Relaxed structures: RuW7

A uniaxial stress strained RuW7 along [111]. Positive strain is tensile. The atoms and the rest of the lattice relaxed, so that the only stress is the imposed one.

RuW7 (Im-3m), -1.6% uniaxial strain along [111], relaxed in PBEsol (VASP):
{"group": "R-3m", "cell": {"a": 8.92, "c": 5.349}, "sites": [["Ru", "3a", 0, 0, 0], ["W", "3b", 0, 0, 0.5], ["W", "9d", 0, 0.5, 0.5], ["W", "9e", 0, 0.5, 0]]}

RuW7 (Im-3m), -0.8% uniaxial strain along [111], relaxed in PBEsol (VASP):
{"group": "R-3m", "cell": {"a": 8.898, "c": 5.392}, "sites": [["Ru", "3a", 0, 0, 0], ["W", "3b", 0, 0, 0.5], ["W", "9d", 0, 0.5, 0.5], ["W", "9e", 0, 0.5, 0]]}

RuW7 (Im-3m), +0.8% uniaxial strain along [111], relaxed in PBEsol (VASP):
{"group": "R-3m", "cell": {"a": 8.856, "c": 5.479}, "sites": [["Ru", "3a", 0, 0, 0], ["W", "3b", 0, 0, 0.5], ["W", "9d", 0, 0.5, 0.5], ["W", "9e", 0, 0.5, 0]]}

RuW7 (Im-3m), +1.6% uniaxial strain along [111], relaxed in PBEsol (VASP):
{"group": "R-3m", "cell": {"a": 8.836, "c": 5.523}, "sites": [["Ru", "3a", 0, 0, 0], ["W", "3b", 0, 0, 0.5], ["W", "9d", 0, 0.5, 0.5], ["W", "9e", 0, 0.5, 0]]}

RuW7 (Im-3m), +1.6% uniaxial strain along [111], other dimensions held, relaxed in PBEsol (VASP):
{"group": "R-3m", "cell": {"a": 8.876, "c": 5.523}, "sites": [["Ru", "3a", 0, 0, 0], ["W", "3b", 0, 0, 0.5], ["W", "9d", 0, 0.5, 0.5], ["W", "9e", 0, 0.5, 0]]}
